Relaxed structures: FeTaO4

A uniaxial stress strained FeTaO4 along [100]. Positive strain is tensile. Indices refer to the conventional cell of the ordered crystal (P21/c). On the tetragonal axes of the simpler crystal in which Fe and Ta aren't told apart, [100] is of the type <101>. The atoms and the rest of the lattice relaxed, so that the only stress is the imposed one.

FeTaO4 (P21/c), -1.2% uniaxial strain along [100], spin-polarized, relaxed in PBE (VASP):
{"group": "P2_1/c", "cell": {"a": 5.553, "b": 4.775, "c": 5.616, "beta": 113.98}, "sites": [["Fe", "2c", 0, 0, 0.5], ["O", "4e", 0.1536, 0.6925, 0.3563], ["O", "4e", 0.3587, 0.2, 0.6591], ["Ta", "2b", 0.5, 0, 0]]}

FeTaO4 (P21/c), +1.2% uniaxial strain along [100], spin-polarized, relaxed in PBE (VASP):
{"group": "P2_1/c", "cell": {"a": 5.688, "b": 4.718, "c": 5.645, "beta": 115.06}, "sites": [["Fe", "2b", 0.5, 0, 0], ["O", "4e", 0.1444, 0.2053, 0.8401], ["O", "4e", 0.3414, 0.697, 0.1469], ["Ta", "2c", 0, 0, 0.5]]}

FeTaO4 (P21/c), +2.4% uniaxial strain along [100], spin-polarized, relaxed in PBE (VASP):
{"group": "P2_1/c", "cell": {"a": 5.755, "b": 4.693, "c": 5.658, "beta": 115.58}, "sites": [["Fe", "2b", 0.5, 0, 0], ["O", "4e", 0.1453, 0.2073, 0.8402], ["O", "4e", 0.3394, 0.6985, 0.1484], ["Ta", "2c", 0, 0, 0.5]]}

FeTaO4 (P21/c), +2.4% uniaxial strain along [100], other dimensions held, spin-polarized, relaxed in PBE (VASP):
{"group": "P2_1/c", "cell": {"a": 5.755, "b": 4.747, "c": 5.653, "beta": 115.03}, "sites": [["Fe", "2b", 0.5, 0, 0], ["O", "4e", 0.1431, 0.2048, 0.8402], ["O", "4e", 0.3398, 0.6942, 0.1472], ["Ta", "2c", 0, 0, 0.5]]}
